Relaxed structures: ScAu

In ScAu, a fraction x of the Au atoms was replaced by Pt. Every composition used one cell of 6 atoms with 3 of these sites, and the atoms and the lattice relaxed.

ScAu (R-3m), relaxed in PBEsol (VASP):
{"group": "R-3m", "cell": {"a": 4.747, "c": 5.812}, "sites": [["Au", "3a", 0, 0, 0], ["Sc", "3b", 0, 0, 0.5]]}

ScAu (started in R-3m), relaxed in LDA (Quantum ESPRESSO):
{"group": "Pm-3m", "cell": {"a": 3.318}, "sites": [["Au", "1a", 0, 0, 0], ["Sc", "1b", 0.5, 0.5, 0.5]]}

ScAu (R-3m), relaxed in AM05 (SIESTA):
{"group": "R-3m", "cell": {"a": 4.742, "c": 5.805}, "sites": [["Au", "3a", 0, 0, 0], ["Sc", "3b", 0, 0, 0.5]]}

Sc3PtAu2 (P-3m1), relaxed in LDA (Quantum ESPRESSO):
{"group": "P-3m1", "cell": {"a": 4.645, "c": 5.701}, "sites": [["Au", "2d", "1/3", "2/3", 0.6589], ["Pt", "1a", 0, 0, 0], ["Sc", "1b", 0, 0, 0.5], ["Sc", "2d", "1/3", "2/3", 0.157]]}

Sc3PtAu2 (P-3m1), relaxed in AM05 (SIESTA):
{"group": "P-3m1", "cell": {"a": 4.694, "c": 5.766}, "sites": [["Au", "2d", "1/3", "2/3", 0.6614], ["Pt", "1a", 0, 0, 0], ["Sc", "1b", 0, 0, 0.5], ["Sc", "2d", "1/3", "2/3", 0.1579]]}

Sc3Pt2Au (P-3m1), relaxed in AM05 (SIESTA):
{"group": "P-3m1", "cell": {"a": 4.646, "c": 5.722}, "sites": [["Au", "1b", 0, 0, 0.5], ["Pt", "2d", "1/3", "2/3", 0.1631], ["Sc", "1a", 0, 0, 0], ["Sc", "2d", "1/3", "2/3", 0.6736]]}

ScPt (R-3m), relaxed in PBEsol (VASP):
{"group": "R-3m", "cell": {"a": 4.612, "c": 5.65}, "sites": [["Pt", "3a", 0, 0, 0], ["Sc", "3b", 0, 0, 0.5]]}

ScPt (started in R-3m), relaxed in LDA (Quantum ESPRESSO):
{"group": "Pm-3m", "cell": {"a": 3.226}, "sites": [["Pt", "1a", 0, 0, 0], ["Sc", "1b", 0.5, 0.5, 0.5]]}

ScPt (R-3m), relaxed in AM05 (SIESTA):
{"group": "R-3m", "cell": {"a": 4.608, "c": 5.645}, "sites": [["Pt", "3a", 0, 0, 0], ["Sc", "3b", 0, 0, 0.5]]}
